Relaxed structures: Nb2Pt3

In Nb2Pt3, every Nb atom was replaced by Ti, V, Zr or Ta. Each began in the structure of Nb2Pt3, and the atoms and the lattice relaxed within its symmetry.

Nb2Pt3 (Immm), relaxed in PBEsol (VASP):
{"group": "Immm", "cell": {"a": 2.783, "b": 3.993, "c": 14.149}, "sites": [["Nb", "4i", 0, 0, 0.3939], ["Pt", "2a", 0, 0, 0], ["Pt", "4i", 0, 0, 0.1977]]}

Ti2Pt3 (Immm), relaxed in PBEsol (VASP):
{"group": "Immm", "cell": {"a": 2.803, "b": 3.759, "c": 14.254}, "sites": [["Pt", "2a", 0, 0, 0], ["Pt", "4i", 0, 0, 0.1953], ["Ti", "4i", 0, 0, 0.393]]}

V2Pt3 (Immm), relaxed in PBEsol (VASP):
{"group": "Immm", "cell": {"a": 2.694, "b": 3.807, "c": 13.702}, "sites": [["Pt", "2a", 0, 0, 0], ["Pt", "4i", 0, 0, 0.195], ["V", "4i", 0, 0, 0.3959]]}

Zr2Pt3 (I4/mmm), relaxed in PBEsol (VASP):
{"group": "I4/mmm", "cell": {"a": 3.47, "c": 14.596}, "sites": [["Pt", "2a", 0, 0, 0], ["Pt", "4e", 0, 0, 0.1961], ["Zr", "4e", 0, 0, 0.3894]]}

Ta2Pt3 (Immm), relaxed in PBEsol (VASP):
{"group": "Immm", "cell": {"a": 2.792, "b": 3.985, "c": 14.168}, "sites": [["Pt", "2a", 0, 0, 0], ["Pt", "4i", 0, 0, 0.1976], ["Ta", "4i", 0, 0, 0.3934]]}

Zr2Pt3 (Immm), held on the lattice of Nb2Pt3, relaxed in r2SCAN (VASP):
{"group": "Immm", "cell": {"a": 2.802, "b": 4.011, "c": 14.297}, "sites": [["Pt", "2a", 0, 0, 0], ["Pt", "4i", 0, 0, 0.1996], ["Zr", "4i", 0, 0, 0.3931]]}

Zr2Pt3 (Immm), held on the lattice of Nb2Pt3, relaxed in PBEsol (VASP):
{"group": "Immm", "cell": {"a": 2.783, "b": 3.993, "c": 14.149}, "sites": [["Pt", "2a", 0, 0, 0], ["Pt", "4i", 0, 0, 0.1997], ["Zr", "4i", 0, 0, 0.3935]]}
